Relaxed structures: AgAu2InBi2

Superlattices of AgAu2InBi2 and AgCu2InBi2 were built with (100) interfaces. Each has n planes of Au and then n of Cu, and n was varied. Indices refer to the conventional cell of the ordered crystal (P-4m2). On the cubic axes of the simpler crystal in which Ag and In aren't told apart, (100) is of the type {110}. Each stands free: its atoms and lattice relaxed, so the two kinds of layer share one in-plane lattice. The two pure crystals are given unstrained, in the same structure.

AgAu2InBi2 (P-4m2), relaxed in r2SCAN (VASP):
{"group": "P-4m2", "cell": {"a": 4.736, "c": 6.79}, "sites": [["Ag", "1b", 0.5, 0.5, 0], ["Au", "2g", 0, 0.5, 0.2519], ["Bi", "1a", 0, 0, 0], ["Bi", "1c", 0.5, 0.5, 0.5], ["In", "1d", 0, 0, 0.5]]}

AgAu2InBi2 (P-4m2), relaxed in PBEsol+D3 (GPAW):
{"group": "P-4m2", "cell": {"a": 4.661, "c": 6.641}, "sites": [["Ag", "1b", 0.5, 0.5, 0], ["Au", "2g", 0, 0.5, 0.2518], ["Bi", "1a", 0, 0, 0], ["Bi", "1c", 0.5, 0.5, 0.5], ["In", "1d", 0, 0, 0.5]]}

AgCuAuInBi2 (Pmm2), 1 + 1 superlattice, relaxed in PBEsol (VASP):
{"group": "Pmm2", "cell": {"a": 4.547, "b": 4.617, "c": 6.628}, "sites": [["Ag", "1d", 0.5, 0.5, 0.0156], ["Au", "1b", 0, 0.5, 0.75], ["Bi", "1a", 0, 0, 0.0134], ["Bi", "1d", 0.5, 0.5, 0.4742], ["Cu", "1c", 0.5, 0, 0.248], ["In", "1a", 0, 0, 0.4988]]}

AgCuAuInBi2 (Pmm2), 1 + 1 superlattice, relaxed in PBEsol+D3 (GPAW):
{"group": "Pmm2", "cell": {"a": 4.471, "b": 4.604, "c": 6.562}, "sites": [["Ag", "1d", 0.5, 0.5, 0.0182], ["Au", "1b", 0, 0.5, 0.7491], ["Bi", "1a", 0, 0, 0.0108], ["Bi", "1d", 0.5, 0.5, 0.4729], ["Cu", "1c", 0.5, 0, 0.2505], ["In", "1a", 0, 0, 0.4983]]}

AgCuAuInBi2 (Pmm2), 1 + 1 superlattice, relaxed in r2SCAN-L (VASP):
{"group": "Pmm2", "cell": {"a": 4.627, "b": 4.677, "c": 6.756}, "sites": [["Ag", "1d", 0.5, 0.5, 0.0157], ["Au", "1b", 0, 0.5, 0.75], ["Bi", "1a", 0, 0, 0.0145], ["Bi", "1d", 0.5, 0.5, 0.4734], ["Cu", "1c", 0.5, 0, 0.2483], ["In", "1a", 0, 0, 0.498]]}

AgCuAuInBi2 (Pm), 2 + 2 superlattice, relaxed in PBEsol (VASP):
{"group": "Pm", "cell": {"a": 6.523, "b": 4.6, "c": 9.267, "beta": 90.4}, "sites": [["Ag", "1b", 0.0096, 0.5, 0.7403], ["Ag", "1b", 0.9874, 0.5, 0.2648], ["Au", "1a", 0.2481, 0, 0.2514], ["Au", "1b", 0.7527, 0.5, 0.9946], ["Bi", "1a", 0.0126, 0, 0.9869], ["Bi", "1a", 0.9901, 0, 0.5087], ["Bi", "1b", 0.4847, 0.5, 0.7406], ["Bi", "1b", 0.5173, 0.5, 0.2589], ["Cu", "1a", 0.2503, 0, 0.7454], ["Cu", "1b", 0.748, 0.5, 0.5084], ["In", "1a", 0.4981, 0, 0.9948], ["In", "1a", 0.5011, 0, 0.5053]]}

AgCu2InBi2 (P-4m2), relaxed in PBEsol (VASP):
{"group": "P-4m2", "cell": {"a": 4.502, "c": 6.42}, "sites": [["Ag", "1b", 0.5, 0.5, 0], ["Bi", "1a", 0, 0, 0], ["Bi", "1c", 0.5, 0.5, 0.5], ["Cu", "2g", 0, 0.5, 0.2481], ["In", "1d", 0, 0, 0.5]]}

AgCu2InBi2 (P-4m2), relaxed in r2SCAN-L (VASP):
{"group": "P-4m2", "cell": {"a": 4.572, "c": 6.526}, "sites": [["Ag", "1b", 0.5, 0.5, 0], ["Bi", "1a", 0, 0, 0], ["Bi", "1c", 0.5, 0.5, 0.5], ["Cu", "2g", 0, 0.5, 0.2487], ["In", "1d", 0, 0, 0.5]]}
